Relaxed structures: SnGe2

Films of SnGe2 with (100) faces were cut to different thicknesses. Hydrogen caps every broken bond. Indices refer to the conventional cell of the ordered crystal (I-4m2). On the cubic axes of the simpler crystal in which Ge and Sn aren't told apart, (100) is of the type {110}. The in-plane lattice was held at the bulk's, and all atoms relaxed.

The (100) surface of SnGe2 (I-4m2), 4.2 Å film, hydrogen-capped, relaxed in r2SCAN:
24
Lattice="4.2269 0 0 0 17.9819 0 0 0 17.9245" pbc="T T F"
H 2.113 15.989 6.41
H 2.113 3.924 6.567
H 0 12.632 6.607
H 0 0.539 6.733
H 0 6.736 6.755
H 2.113 9.845 6.753
Sn 2.113 15.026 7.837
Ge 0 13.507 7.871
Ge 0 1.42 7.992
Sn 2.113 2.936 7.976
Ge 0 7.628 8.01
Ge 2.113 8.946 8.002
Ge 2.113 10.411 9.933
Sn 0 11.927 9.948
Ge 2.113 16.619 9.915
Ge 0 17.937 9.922
Ge 2.113 4.516 10.054
Sn 0 6.035 10.087
H 0 0.854 11.171
H 2.113 9.53 11.192
H 2.113 15.727 11.169
H 2.113 3.641 11.318
H 0 12.915 11.358
H 0 6.998 11.515

The (100) surface of SnGe2 (I-4m2), 4.2 Å film, hydrogen-capped, relaxed in PBEsol:
24
Lattice="4.2206 0 0 0 17.9569 0 0 0 17.9245" pbc="T T F"
H 2.11 15.976 6.411
H 2.11 3.924 6.564
H 0 12.61 6.599
H 0 0.532 6.724
H 0 6.713 6.746
H 2.11 9.84 6.742
Sn 2.11 15.007 7.843
Ge 0 13.491 7.874
Ge 0 1.419 7.995
Sn 2.11 2.932 7.981
Ge 0 7.615 8.008
Ge 2.11 8.932 8.001
Ge 2.11 10.397 9.93
Sn 0 11.911 9.944
Ge 2.11 16.594 9.916
Ge 0 17.91 9.924
Ge 2.11 4.512 10.05
Sn 0 6.028 10.081
H 0 0.861 11.182
H 2.11 9.51 11.2
H 2.11 15.691 11.179
H 2.11 3.632 11.326
H 0 12.902 11.36
H 0 6.997 11.513

The (100) surface of SnGe2 (I-4m2), 6.3 Å film, hydrogen-capped, relaxed in r2SCAN:
30
Lattice="4.2269 0 0 0 17.9819 0 0 0 20.0348" pbc="T T F"
H 2.113 3.824 6.481
H 2.113 15.999 6.471
H 0 6.834 6.645
H 0 12.636 6.644
H 0 0.445 6.803
H 2.113 9.952 6.806
Sn 2.113 2.9 7.937
Ge 0 7.666 7.942
Ge 0 13.501 7.917
Sn 2.113 15.027 7.896
Ge 0 1.377 8.027
Ge 2.113 8.99 8.01
Ge 2.113 4.499 10.017
Sn 0 6.05 10.017
Ge 2.113 10.373 10.017
Sn 0 11.928 10.017
Ge 2.113 16.587 10.017
Ge 0 17.95 10.017
Ge 0 1.377 12.007
Ge 2.113 8.99 12.025
Sn 2.113 2.9 12.098
Ge 0 7.666 12.093
Ge 0 13.501 12.118
Sn 2.113 15.027 12.139
H 0 0.445 13.232
H 2.113 9.952 13.229
H 0 6.834 13.39
H 0 12.636 13.391
H 2.113 3.824 13.553
H 2.113 15.999 13.564

The (100) surface of SnGe2 (I-4m2), 6.3 Å film, hydrogen-capped, relaxed in PBEsol:
30
Lattice="4.2206 0 0 0 17.9569 0 0 0 20.0348" pbc="T T F"
H 2.11 3.824 6.48
H 2.11 15.984 6.474
H 0 6.811 6.641
H 0 12.612 6.639
H 0 0.437 6.794
H 2.11 9.947 6.798
Sn 2.11 2.896 7.942
Ge 0 7.654 7.946
Ge 0 13.484 7.923
Sn 2.11 15.007 7.904
Ge 0 1.377 8.03
Ge 2.11 8.976 8.012
Ge 2.11 4.493 10.017
Sn 0 6.044 10.017
Ge 2.11 10.36 10.017
Sn 0 11.913 10.017
Ge 2.11 16.565 10.017
Ge 0 17.925 10.017
Ge 0 1.377 12.005
Ge 2.11 8.976 12.023
Sn 2.11 2.896 12.092
Ge 0 7.654 12.089
Ge 0 13.484 12.112
Sn 2.11 15.007 12.131
H 0 0.437 13.241
H 2.11 9.947 13.237
H 0 6.811 13.394
H 0 12.612 13.396
H 2.11 3.824 13.554
H 2.11 15.984 13.561

The (100) surface of SnGe2 (I-4m2), 8.4 Å film, hydrogen-capped, relaxed in r2SCAN:
36
Lattice="4.2269 0 0 0 17.9819 0 0 0 22.1451" pbc="T T F"
H 2.113 3.712 6.398
H 2.113 15.97 6.481
H 0 6.97 6.589
H 0 12.604 6.688
H 0 0.356 6.839
H 2.113 10.073 6.882
Sn 2.113 2.842 7.887
Ge 0 7.746 7.92
Ge 0 13.486 7.95
Sn 2.113 15.013 7.916
Ge 0 1.324 8.037
Ge 2.113 9.064 8.048
Ge 2.113 4.5 9.923
Sn 0 6.055 9.937
Ge 2.113 16.568 10.044
Ge 2.113 10.388 10.102
Sn 0 11.951 10.083
Ge 0 17.936 10.06
Ge 0 1.397 12.043
Sn 2.113 2.96 12.062
Ge 0 7.577 12.101
Ge 2.113 8.945 12.085
Ge 0 13.491 12.222
Sn 2.113 15.046 12.208
Ge 0 0.073 14.097
Ge 2.113 10.315 14.108
Ge 2.113 4.495 14.195
Sn 0 6.022 14.229
Ge 2.113 16.737 14.225
Sn 0 11.833 14.258
H 0 1.082 15.264
H 2.113 9.347 15.306
H 2.113 3.613 15.457
H 2.113 15.961 15.556
H 0 6.979 15.665
H 0 12.703 15.747

The (100) surface of SnGe2 (I-4m2), 8.4 Å film, hydrogen-capped, relaxed in PBEsol:
36
Lattice="4.2206 0 0 0 17.9569 0 0 0 22.1451" pbc="T T F"
H 2.11 3.707 6.396
H 2.11 15.956 6.487
H 0 6.953 6.584
H 0 12.575 6.688
H 0 0.345 6.831
H 2.11 10.073 6.877
Sn 2.11 2.836 7.893
Ge 0 7.738 7.926
Sn 2.11 14.991 7.927
Ge 0 1.321 8.04
Ge 0 13.467 7.96
Ge 2.11 9.054 8.053
Ge 2.11 4.495 9.922
Sn 0 6.049 9.937
Ge 2.11 16.544 10.049
Ge 2.11 10.376 10.106
Sn 0 11.937 10.089
Ge 0 17.909 10.062
Ge 0 1.398 12.039
Sn 2.11 2.958 12.056
Ge 0 7.566 12.096
Ge 2.11 8.93 12.083
Ge 0 13.474 12.224
Sn 2.11 15.028 12.208
Ge 0 0.076 14.092
Ge 2.11 10.299 14.105
Ge 2.11 4.489 14.185
Sn 0 6.013 14.218
Ge 2.11 16.716 14.22
Sn 0 11.815 14.252
H 0 1.095 15.268
H 2.11 9.324 15.314
H 2.11 3.597 15.457
H 2.11 15.931 15.561
H 0 6.977 15.658
H 0 12.686 15.749
